Sn2Pt2S3Se3Te2 (Pm)

Sn2Pt2S3Se3Te2 was derived from Pt4S3Se3Te2 (Pm; itself made from PtSe2 by substitution) by replacing 50% of the Pt by Sn in an ordered pattern.

Method
PBEsol: plane-wave DFT (VASP), gave the structure
MACE-MPA-0: machine-learned potential, relaxed for itself

Computing times, on virtual CPUs of a shared server
Method | k-points | One run
PBEsol (VASP) | 6×8×2 | 2.3 min on 4 CPUs
MACE-MPA-0 | n/a | under 1 s on 1 CPU
One run is the wall time to compute the 12-atom cell from scratch, at fixed geometry with those k-points, plus any analysis of its bands, orbitals and charges, which differs between methods.

The formation energy's elemental references include the S8 molecule.

Structure
data_Sn2Pt2S3Se3Te2
_symmetry_space_group_name_H-M 'Pm'
_symmetry_Int_Tables_number 6
_cell_length_a 5.641
_cell_length_b 3.798
_cell_length_c 13.109
_cell_angle_alpha 90
_cell_angle_beta 90.22
_cell_angle_gamma 90
loop_
_atom_site_label
_atom_site_fract_x
_atom_site_fract_y
_atom_site_fract_z
S1 0.1968 0 0.1857
S2 0.2403 0.5 0.3991
S3 0.7827 0.5 0.5892
Se1 0.7092 0.5 0.1024
Se2 0.7437 0 0.3278
Se3 0.2764 0 0.6661
Te1 0.7516 0 0.814
Te2 0.2949 0.5 0.9107
Sn1 0.9793 0 0.0139
Pt1 0.981 0.5 0.2551
Sn2 0.0149 0 0.496
Pt2 0.0294 0.5 0.74

Properties
Property | PBEsol | MACE-MPA-0
Formation energy (eV/atom) | −0.362 | −0.332
Volume per atom (Å³) | 23.40 | 26.30
Bulk modulus (GPa) | n/a | 19

It has no band gap in PBEsol.

Stability
At 0 K, MACE-MPA-0 finds no imaginary vibration in a supercell of 48 atoms.